Trigonal BaCu3Cr4O12 from first principles

The starting structure is that of SrFe4Cu3O12 (R-3), with Fe replaced by Cr, and Sr replaced by Ba.

VASP relaxed the atoms and the lattice in PBE+U, with PBE PAW potentials (O, Cr_pv, Cu, Ba_sv_GW), a 520 eV cutoff, Gaussian smearing of 0.05 eV, U = 3.7 eV on Cr d and 4×4×4 k-points along the computed cell's own vectors. r2SCAN was run once at that geometry, with no U, from the same starting spins. Its potential for Cr has the 3p shell in the core. The spins are collinear and spin–orbit coupling is left out, so no moment has an orbital part. An atom's moment is the part within a sphere round it, so the atoms' moments needn't add up to the cell's. In a test, such moments on V to Ni lay typically 0.2 to 0.4 μB from measured ordered moments. In a test, a search of spin orders like the one below ended with antiparallel spins for three in four known antiferromagnets, and with parallel ones for seven in eight ferromagnets.

Computing times, on virtual CPUs of a shared Intel Xeon server
Method | k-points | Work | Runs | Total CPU time
PBE+U (VASP) | 4×4×4 | 1 cell of 20 atoms, relaxed | 7 | 1.8 h
r2SCAN (VASP) | 4×4×4 | 1 cell of 20 atoms, fixed geometry | 1 | 30 min
A total includes any relaxation, mostly from another method's geometry, and further runs for band edges, spin states, other properties or references, whose cells and meshes can differ.

The relaxed crystal lies within 0.1 Å of the higher symmetry Im-3. In a test of crystals so near a higher symmetry, about one in twenty had stopped over 1 meV per atom short of its minimum. In a metal, r2SCAN tends to overstate moments. The PBE+U formation energy is against the pure elements, each relaxed by the same method but with no U on Cr. It includes the fitted corrections of Wang et al. (2021) that the Materials Project uses: −0.687 eV for each O and −1.999 eV for each Cr. In a test on known compounds, such values lay typically 0.05 eV per atom from measured enthalpies, and over 0.18 in one case of ten. It doesn't show whether the crystal is stable against other compounds.

The crystal is trigonal (R-3). Its 20-atom cell in JSON:
{"lattice_angstrom": [[5.2971, 3.0583, 2.1527], [-5.2971, 3.0583, 2.1527], [0.0, -6.1166, 2.1527]], "species": ["O", "O", "O", "O", "O", "O", "O", "O", "O", "O", "O", "O", "Cr", "Cr", "Cr", "Cr", "Cu", "Cu", "Cu", "Ba"], "fractional": [[0.6826, 0.1742, 0.8572], [0.3174, 0.8258, 0.1428], [0.3177, 0.1746, 0.4946], [0.6823, 0.8254, 0.5054], [0.8572, 0.6826, 0.1742], [0.1428, 0.3174, 0.8258], [0.4946, 0.3177, 0.1746], [0.5054, 0.6823, 0.8254], [0.1742, 0.8572, 0.6826], [0.8258, 0.1428, 0.3174], [0.1746, 0.4946, 0.3177], [0.8254, 0.5054, 0.6823], [0.0, 0.5, 0.0], [0.5, 0.0, 0.0], [0.0, 0.0, 0.5], [0.5, 0.5, 0.5], [0.5, 0.5, 0.0], [0.0, 0.5, 0.5], [0.5, 0.0, 0.5], [0.0, 0.0, 0.0]]}

Spin moments in μB, in the same order of atoms:
PBE+U: −0.08 −0.08 −0.02 −0.02 −0.08 −0.08 −0.02 −0.02 −0.08 −0.08 −0.02 −0.02 2.78 2.78 2.78 −2.83 0.02 0.02 0.02 −0.01
r2SCAN: −0.05 −0.05 −0.01 −0.01 −0.05 −0.05 −0.01 −0.01 −0.05 −0.05 −0.01 −0.01 2.57 2.57 2.57 −2.64 0.06 0.06 0.06 0.00

Net spin moment of the 20-atom cell: PBE+U gives 5.00 μB, r2SCAN gives 5.00 μB
Formation energy: PBE+U gives −1.830 eV/atom
Volume: PBE+U gives 10.46 Å³ per atom

In PBE+U the state given has antiparallel spins that don't cancel, and no gap or one of under 0.1 eV. Its spins started with sizes of 4 μB on Cr. The crystal was first relaxed from a start with parallel spins, and two other patterns of signs were then tried at that geometry. The lower lay 16 meV per atom of Cr below the first state, so it was relaxed in its turn and is the one given. The first had parallel spins, with a net moment of 11.00 μB for this cell. An order that wasn't tried may lie lower. The relaxation kept the symmetry of the atoms and their starting spins. Any distortions of under 0.02 Å were then averaged out.